Mn2Ir3Ge (P63/mmc)

This crystal was built from Hf2Co3Ge (P63/mmc) by replacing Hf by Mn, then replacing Co by Ir.

r2SCAN: meta-GGA DFT (our DFT code), gave the structure
HSE06: hybrid DFT (our DFT code), relaxed for itself
PBEsol: plane-wave DFT (our DFT code), relaxed for itself
PBEsol+SOC: plane-wave DFT (VASP), at the r2SCAN geometry

Computing times, on virtual CPUs of a shared AMD EPYC server
Method | k-points | One run
r2SCAN (our DFT code) | 8×8×5 | 2.1 min on 1 CPU
PBEsol (our DFT code) | 8×8×5 | 79 s on 1 CPU
PBEsol+SOC (VASP) | 8×8×5 | not given
TASK (VASP) | 8×8×5 | not given
r2SCAN (our DFT code, second run) | 8×8×5 | 77 s on 1 CPU
HSE06 (our DFT code) | 8×8×5 | 70 s on 16 CPUs
HSE12s (our DFT code) | 8×8×5 | 2.8 min on 16 CPUs
PBEsol+DMFT (w2dynamics) | 8×8×6 | not given
One run is the wall time to compute the 12-atom cell from scratch, at fixed geometry with those k-points, plus any analysis of its bands, orbitals and charges, which differs between methods. DMFT's k-points and times are for primitive cells, which can have fewer atoms, and one run covers its bands and all the iterations of its loop.

A machine-learned potential finds that this structure, once disturbed, distorts and gains at least 55 meV per atom. The formation energy's elemental references include antiferromagnetic fcc Mn. HSE06 tends to make a metal's bands too wide and its moments too large, so a GGA is often nearer to measurement. The density of states is a broadened average over interpolated bands, and can be 20% or more from the value at the Fermi level itself. Bulk Mn2Ir3Ge was computed with parallel spins. At its relaxed geometry under PBEsol, the lower of two antiparallel starts ends about 145 meV per magnetic atom lower, so the moment, gap and stability given are not the ground state's.

Hexagonal, P63/mmc (No. 194), with a = 5.351 Å, c = 7.497 Å
Ir 6h (0.3460, 0.1730, 1/4)
Ge 2a (0, 0, 0)
Mn 4f (1/3, 2/3, 0.068)

Property | r2SCAN | HSE06 | PBEsol | PBEsol+SOC
Formation energy (eV/atom) | −0.212 | −0.313 | 0.098 | n/a
Spin moment per atom (μB) | 1.47 | 1.48 | 1.40 | 1.41
Volume per atom (Å³) | 15.49 | 15.58 | 15.09 | n/a
Bulk modulus (GPa) | 203 | n/a | 208 | n/a
Density of states within 0.4 eV of E_F (states/eV per atom) | 0.63 | 0.46 | 0.78 | 0.81
Shear modulus (GPa) | 63 | n/a | 39 | n/a
Debye temperature from elasticity (K) | 290 | n/a | 230 | n/a

It has no band gap in r2SCAN, and the states at the Fermi level are mainly Ir d. It has none in HSE06 or HSE12s either. Dynamical mean-field theory (PBEsol+DMFT in w2dynamics; U = 6 eV and J = 0.76 eV on Mn d) describes the paramagnet at 600 K. Such results depend on U and J. The paramagnet is a bad metal, in which d electrons of Mn scatter too strongly to form quasiparticles, so it has no mass enhancement. It has unscreened d moments of up to 4.0 μB.

At 0 K, PBEsol finds it unstable in this magnetic order.